Relaxed structures: SrRh2

One point defect at a time was put into SrRh2: Sr vacancy; C interstitial. The perfect cell has 24 atoms. Its lattice was held, and the atoms relaxed.

SrRh2 (Fd-3m), relaxed in r2SCAN (VASP):
{"group": "Fd-3m", "origin": 2, "cell": {"a": 7.703}, "sites": [["Rh", "16c", 0, 0, 0], ["Sr", "8b", 0.125, 0.125, 0.625]]}

SrRh2 (Fd-3m), relaxed in PBEsol (GPAW):
{"group": "Fd-3m", "origin": 2, "cell": {"a": 7.646}, "sites": [["Rh", "16c", 0, 0, 0], ["Sr", "8b", 0.125, 0.125, 0.625]]}

A neutral Sr vacancy in SrRh2 (Fd-3m), 24-atom cell, relaxed in r2SCAN (VASP):
{"group": "P-43m", "cell": {"a": 7.703}, "sites": [["Rh", "4e", 0.3783, 0.3783, 0.3783], ["Rh", "12i", 0.1201, 0.1201, 0.3615], ["Sr", "3c", 0, 0.5, 0.5], ["Sr", "4e", 0.2401, 0.2401, 0.7599]]}

A neutral Sr vacancy in SrRh2 (Fd-3m), 24-atom cell, relaxed in PBEsol (GPAW):
{"group": "P-43m", "cell": {"a": 7.646}, "sites": [["Rh", "4e", 0.3778, 0.3778, 0.3778], ["Rh", "12i", 0.1203, 0.1203, 0.3623], ["Sr", "3c", 0, 0.5, 0.5], ["Sr", "4e", 0.2408, 0.2408, 0.7592]]}

A neutral C interstitial in SrRh2 (Fd-3m), 24-atom cell, relaxed in r2SCAN (VASP):
{"group": "P-43m", "cell": {"a": 7.703}, "sites": [["C", "1a", 0, 0, 0], ["Rh", "4e", 0.1409, 0.1409, 0.1409], ["Rh", "12i", 0.1257, 0.379, 0.379], ["Sr", "1b", 0.5, 0.5, 0.5], ["Sr", "3d", 0, 0, 0.5], ["Sr", "4e", 0.2497, 0.2497, 0.7503]]}

A neutral C interstitial in SrRh2 (Fd-3m), 24-atom cell, relaxed in PBEsol (GPAW):
{"group": "P-43m", "cell": {"a": 7.646}, "sites": [["C", "1a", 0, 0, 0], ["Rh", "4e", 0.141, 0.141, 0.141], ["Rh", "12i", 0.1262, 0.3791, 0.3791], ["Sr", "1b", 0.5, 0.5, 0.5], ["Sr", "3d", 0, 0, 0.5], ["Sr", "4e", 0.2495, 0.2495, 0.7505]]}
